Relaxed structures: C2H6Cl5SeTa

In C2H6Cl5SeTa, every C atom was replaced by Si, Ge or Sn. Each began in the structure of C2H6Cl5SeTa, and the atoms and the lattice relaxed within its symmetry.

Si2H6Cl5SeTa (Cmc21), relaxed in rVV10:
{"group": "Cmc2_1", "cell": {"a": 8.208, "b": 12.955, "c": 10.945}, "sites": [["Cl", "4a", 0, 0.0433, 0.2689], ["Cl", "4a", 0, 0.1782, 0.9951], ["Cl", "4a", 0, 0.2734, 0.4092], ["Cl", "8b", 0.2156, 0.2623, 0.6964], ["H", "8b", 0.1368, 0.0638, 0.5641], ["H", "8b", 0.1717, 0.3679, 0.9088], ["H", "8b", 0.1855, 0.4453, 0.4484], ["Se", "4a", 0, 0.4343, 0.1504], ["Si", "8b", 0.206, 0.4496, 0.9999], ["Ta", "4a", 0, 0.2162, 0.2053]]}

Si2H6Cl5SeTa (Cmc21), relaxed in r2SCAN+D3(BJ):
{"group": "Cmc2_1", "cell": {"a": 8.228, "b": 13.038, "c": 11.073}, "sites": [["Cl", "4a", 0, 0.0453, 0.267], ["Cl", "4a", 0, 0.1758, 0.9981], ["Cl", "4a", 0, 0.2723, 0.4019], ["Cl", "8b", 0.2196, 0.2644, 0.6938], ["H", "8b", 0.1412, 0.0653, 0.5642], ["H", "8b", 0.1722, 0.3653, 0.911], ["H", "8b", 0.1781, 0.4505, 0.452], ["Se", "4a", 0, 0.4276, 0.1477], ["Si", "8b", 0.2019, 0.4457, 0.0019], ["Ta", "4a", 0, 0.2138, 0.2034]]}

Ge2H6Cl5SeTa (Cmc21), relaxed in rVV10:
{"group": "Cmc2_1", "cell": {"a": 8.291, "b": 12.949, "c": 10.955}, "sites": [["Cl", "4a", 0, 0.0442, 0.2665], ["Cl", "4a", 0, 0.1818, 0.995], ["Cl", "4a", 0, 0.2717, 0.4115], ["Cl", "8b", 0.2175, 0.2623, 0.6985], ["Ge", "8b", 0.2103, 0.4524, 0.998], ["H", "8b", 0.1299, 0.0672, 0.5638], ["H", "8b", 0.1662, 0.3706, 0.9025], ["H", "8b", 0.1898, 0.4364, 0.4526], ["Se", "4a", 0, 0.4344, 0.155], ["Ta", "4a", 0, 0.219, 0.2054]]}

Ge2H6Cl5SeTa (Cmc21), relaxed in r2SCAN+D3(BJ):
{"group": "Cmc2_1", "cell": {"a": 8.312, "b": 13.057, "c": 11.065}, "sites": [["Cl", "4a", 0, 0.0469, 0.7353], ["Cl", "4a", 0, 0.1794, 0.0025], ["Cl", "4a", 0, 0.2712, 0.5959], ["Cl", "8b", 0.2216, 0.2638, 0.3043], ["Ge", "8b", 0.206, 0.4483, 0.9999], ["H", "8b", 0.1359, 0.0678, 0.4356], ["H", "8b", 0.168, 0.3682, 0.0944], ["H", "8b", 0.1818, 0.443, 0.5442], ["Se", "4a", 0, 0.4275, 0.8488], ["Ta", "4a", 0, 0.2169, 0.7967]]}

Sn2H6Cl5SeTa (Cmc21), relaxed in rVV10:
{"group": "Cmc2_1", "cell": {"a": 8.735, "b": 13.549, "c": 10.725}, "sites": [["Cl", "4a", 0, 0.0594, 0.2656], ["Cl", "4a", 0, 0.1932, 0.9938], ["Cl", "4a", 0, 0.2698, 0.4227], ["Cl", "8b", 0.2316, 0.2538, 0.7026], ["H", "8b", 0.1154, 0.0729, 0.57], ["H", "8b", 0.158, 0.3782, 0.8802], ["H", "8b", 0.2023, 0.4196, 0.4563], ["Se", "4a", 0, 0.4341, 0.1658], ["Sn", "8b", 0.2186, 0.4577, 0.9945], ["Ta", "4a", 0, 0.2303, 0.2086]]}

Sn2H6Cl5SeTa (Cmc21), relaxed in r2SCAN+D3(BJ):
{"group": "Cmc2_1", "cell": {"a": 8.766, "b": 13.754, "c": 10.86}, "sites": [["Cl", "4a", 0, 0.0635, 0.7373], ["Cl", "4a", 0, 0.192, 0.0036], ["Cl", "4a", 0, 0.2696, 0.5856], ["Cl", "8b", 0.2358, 0.2547, 0.3007], ["H", "8b", 0.121, 0.0726, 0.4289], ["H", "8b", 0.1617, 0.375, 0.1158], ["H", "8b", 0.1926, 0.4279, 0.5405], ["Se", "4a", 0, 0.427, 0.8385], ["Sn", "8b", 0.2142, 0.4531, 0.0027], ["Ta", "4a", 0, 0.2284, 0.7939]]}
